Relaxed structures: PbAl2ZrO6

Biaxial strain was applied to PbAl2ZrO6 in the (010) plane. Positive strain is tensile. Indices refer to the conventional cell of the ordered crystal (Imm2). The atoms and the rest of the lattice relaxed, so that the only stress is the imposed one.

PbAl2ZrO6 (Imm2), -1.5% biaxial strain in the (010) plane, relaxed in PBEsol (Quantum ESPRESSO):
{"group": "Imm2", "cell": {"a": 5.291, "b": 7.556, "c": 5.185}, "sites": [["Al", "4d", 0, 0.2433, 0.5004], ["O", "2a", 0, 0, 0.5592], ["O", "2b", 0, 0.5, 0.3633], ["O", "8e", 0.2253, 0.304, 0.7768], ["Pb", "2a", 0, 0, 0.004], ["Zr", "2b", 0, 0.5, 0.9655]]}

PbAl2ZrO6 (Imm2), -3% biaxial strain in the (010) plane, relaxed in PBEsol (Quantum ESPRESSO):
{"group": "Imm2", "cell": {"a": 5.21, "b": 7.692, "c": 5.106}, "sites": [["Al", "4d", 0, 0.2417, 0.4981], ["O", "2a", 0, 0, 0.444], ["O", "2b", 0, 0.5, 0.6363], ["O", "8e", 0.2264, 0.3037, 0.2238], ["Pb", "2a", 0, 0, 0.9935], ["Zr", "2b", 0, 0.5, 0.035]]}

PbAl2ZrO6 (Imm2), -4.5% biaxial strain in the (010) plane, relaxed in PBEsol (Quantum ESPRESSO):
{"group": "Imm2", "cell": {"a": 5.13, "b": 7.858, "c": 5.027}, "sites": [["Al", "4d", 0, 0.2397, 0.496], ["O", "2a", 0, 0, 0.4472], ["O", "2b", 0, 0.5, 0.6366], ["O", "8e", 0.2275, 0.3037, 0.2242], ["Pb", "2a", 0, 0, 0.9911], ["Zr", "2b", 0, 0.5, 0.0365]]}

PbAl2ZrO6 (Imm2), -4.5% biaxial strain in the (010) plane, other dimensions held, relaxed in PBEsol (Quantum ESPRESSO):
{"group": "Imm2", "cell": {"a": 5.13, "b": 7.44, "c": 5.027}, "sites": [["Al", "4d", 0, 0.2453, 0.5001], ["O", "2a", 0, 0, 0.4467], ["O", "2b", 0, 0.5, 0.6262], ["O", "8e", 0.2269, 0.3007, 0.2251], ["Pb", "2a", 0, 0, 0.9958], ["Zr", "2b", 0, 0.5, 0.0308]]}
